Relaxed structures: ZnSiN2

In ZnSiN2, every Si atom was replaced by Ge or Sn. Each began in the structure of ZnSiN2, and the atoms and the lattice relaxed within its symmetry.

ZnSiN2 (P-6m2), unstable to distortion according to a learned potential, relaxed in RPBE+D3 (VASP):
{"group": "P-6m2", "cell": {"a": 3.152, "c": 5.373}, "sites": [["N", "1d", "1/3", "2/3", 0.5], ["N", "1e", "2/3", "1/3", 0], ["Si", "1a", 0, 0, 0], ["Zn", "1b", 0, 0, 0.5]]}

ZnSiN2 (P-6m2), unstable to distortion according to a learned potential, relaxed in r2SCAN+D3(BJ)-ATM (our DFT code):
{"group": "P-6m2", "cell": {"a": 3.119, "c": 5.421}, "sites": [["N", "1d", "1/3", "2/3", 0.5], ["N", "1e", "2/3", "1/3", 0], ["Si", "1a", 0, 0, 0], ["Zn", "1b", 0, 0, 0.5]]}

ZnSiN2 (P-6m2), unstable to distortion according to a learned potential, relaxed in LDA (CP2K):
{"group": "P-6m2", "cell": {"a": 3.112, "c": 5.34}, "sites": [["N", "1d", "1/3", "2/3", 0.5], ["N", "1e", "2/3", "1/3", 0], ["Si", "1a", 0, 0, 0], ["Zn", "1b", 0, 0, 0.5]]}

ZnGeN2 (P-6m2), unstable to distortion according to a learned potential, relaxed in r2SCAN+D3(BJ) (our DFT code):
{"group": "P-6m2", "cell": {"a": 3.222, "c": 5.592}, "sites": [["Ge", "1a", 0, 0, 0], ["N", "1d", "1/3", "2/3", 0.5], ["N", "1e", "2/3", "1/3", 0], ["Zn", "1b", 0, 0, 0.5]]}

ZnGeN2 (P-6m2), unstable to distortion according to a learned potential, relaxed in RPBE+D3 (VASP):
{"group": "P-6m2", "cell": {"a": 3.268, "c": 5.631}, "sites": [["Ge", "1a", 0, 0, 0], ["N", "1d", "1/3", "2/3", 0.5], ["N", "1e", "2/3", "1/3", 0], ["Zn", "1b", 0, 0, 0.5]]}

ZnGeN2 (P-6m2), unstable to distortion according to a learned potential, relaxed in r2SCAN+D3(BJ)-ATM (our DFT code):
{"group": "P-6m2", "cell": {"a": 3.225, "c": 5.618}, "sites": [["Ge", "1a", 0, 0, 0], ["N", "1d", "1/3", "2/3", 0.5], ["N", "1e", "2/3", "1/3", 0], ["Zn", "1b", 0, 0, 0.5]]}

ZnSnN2 (P-6m2), unstable to distortion according to a learned potential, relaxed in r2SCAN+D3(BJ) (our DFT code):
{"group": "P-6m2", "cell": {"a": 3.426, "c": 5.724}, "sites": [["N", "1d", "1/3", "2/3", 0.5], ["N", "1e", "2/3", "1/3", 0], ["Sn", "1a", 0, 0, 0], ["Zn", "1b", 0, 0, 0.5]]}

ZnSnN2 (P-6m2), unstable to distortion according to a learned potential, relaxed in RPBE+D3 (VASP):
{"group": "P-6m2", "cell": {"a": 3.469, "c": 5.782}, "sites": [["N", "1d", "1/3", "2/3", 0.5], ["N", "1e", "2/3", "1/3", 0], ["Sn", "1a", 0, 0, 0], ["Zn", "1b", 0, 0, 0.5]]}

ZnSnN2 (P-6m2), unstable to distortion according to a learned potential, relaxed in r2SCAN+D3(BJ)-ATM (our DFT code):
{"group": "P-6m2", "cell": {"a": 3.429, "c": 5.746}, "sites": [["N", "1d", "1/3", "2/3", 0.5], ["N", "1e", "2/3", "1/3", 0], ["Sn", "1a", 0, 0, 0], ["Zn", "1b", 0, 0, 0.5]]}

ZnSnN2 (P-6m2), unstable to distortion according to a learned potential, relaxed in LDA (CP2K):
{"group": "P-6m2", "cell": {"a": 3.391, "c": 5.691}, "sites": [["N", "1d", "1/3", "2/3", 0.5], ["N", "1e", "2/3", "1/3", 0], ["Sn", "1a", 0, 0, 0], ["Zn", "1b", 0, 0, 0.5]]}

ZnGeN2 (P-6m2), held on the lattice of ZnSiN2, relaxed in r2SCAN+D3(BJ) (our DFT code):
{"group": "P-6m2", "cell": {"a": 3.117, "c": 5.399}, "sites": [["Ge", "1a", 0, 0, 0], ["N", "1d", "1/3", "2/3", 0.5], ["N", "1e", "2/3", "1/3", 0], ["Zn", "1b", 0, 0, 0.5]]}

ZnGeN2 (P-6m2), held on the lattice of ZnSiN2, relaxed in RPBE+D3 (VASP):
{"group": "P-6m2", "cell": {"a": 3.152, "c": 5.373}, "sites": [["Ge", "1a", 0, 0, 0], ["N", "1d", "1/3", "2/3", 0.5], ["N", "1e", "2/3", "1/3", 0], ["Zn", "1b", 0, 0, 0.5]]}

ZnGeN2 (P-6m2), held on the lattice of ZnSiN2, relaxed in r2SCAN+D3(BJ)-ATM (our DFT code):
{"group": "P-6m2", "cell": {"a": 3.119, "c": 5.421}, "sites": [["Ge", "1a", 0, 0, 0], ["N", "1d", "1/3", "2/3", 0.5], ["N", "1e", "2/3", "1/3", 0], ["Zn", "1b", 0, 0, 0.5]]}

ZnGeN2 (P-6m2), held on the lattice of ZnSiN2, relaxed in LDA (CP2K):
{"group": "P-6m2", "cell": {"a": 3.112, "c": 5.34}, "sites": [["Ge", "1a", 0, 0, 0], ["N", "1d", "1/3", "2/3", 0.5], ["N", "1e", "2/3", "1/3", 0], ["Zn", "1b", 0, 0, 0.5]]}
